Relaxed structures: PtNiS4

Sheets with different numbers of (100) layers were taken from layered PtNiS4, stacked as in the bulk. Indices refer to the conventional cell of the ordered crystal (P2/m). On the hexagonal axes of the simpler crystal in which Ni and Pt aren't told apart, (100) is of the type {0001}. Each sheet stands free in vacuum, and its atoms and in-plane lattice relaxed.

PtNiS4 (P2/m), relaxed in rev-vdW-DF2 (VASP):
{"group": "P2/m", "cell": {"a": 4.707, "b": 3.493, "c": 6.046, "beta": 90.13}, "sites": [["Ni", "1a", 0, 0, 0], ["Pt", "1f", 0, 0.5, 0.5], ["S", "2m", 0.2627, 0, 0.6762], ["S", "2n", 0.2431, 0.5, 0.155]]}

A sheet of PtNiS4 (P2/m), 1 layer, relaxed in r2SCAN+D3(BJ) (VASP):
6
Lattice="3.4186 0 0 0 5.9217 0 0 0 15.4725" pbc="T T F"
S 0 1.893 6.495
S 1.709 5.012 6.548
Ni 0 0 7.736
Pt 1.709 2.961 7.736
S 1.709 0.909 8.924
S 0 4.029 8.978

A sheet of PtNiS4 (P2/m), 1 layer, relaxed in rev-vdW-DF2 (VASP):
6
Lattice="3.4383 0 0 0 5.9573 0 0 0 15.4725" pbc="T T F"
S 0 1.902 6.493
S 1.719 5.045 6.55
Ni 0 0 7.736
Pt 1.719 2.979 7.736
S 1.719 0.912 8.923
S 0 4.055 8.979

A sheet of PtNiS4 (P2/m), 2 layers, relaxed in r2SCAN+D3(BJ) (VASP):
12
Lattice="3.4273 0 0 0 5.9356 0 0 0 20.1839" pbc="T T F"
S 0 1.878 6.249
S 1.714 4.997 6.295
Pt 1.714 2.944 7.494
Ni 0 5.912 7.482
S 1.714 0.886 8.655
S 0 4.014 8.722
S 0 1.905 11.462
S 1.714 5.032 11.528
Ni 0 0.007 12.702
Pt 1.714 2.975 12.69
S 1.714 0.922 13.889
S 0 4.041 13.935

A sheet of PtNiS4 (P2/m), 2 layers, relaxed in rev-vdW-DF2 (VASP):
12
Lattice="3.4632 0 0 0 5.9918 0 0 0 20.1839" pbc="T T F"
S 0 1.924 6.457
S 1.732 5.067 6.514
Ni 0 -0.001 7.702
Pt 1.732 2.991 7.711
S 1.732 0.919 8.855
S 0 4.06 8.935
S 0 1.914 11.248
S 1.732 5.056 11.328
Pt 1.732 2.984 12.473
Ni 0 5.975 12.482
S 1.732 0.907 13.67
S 0 4.051 13.727
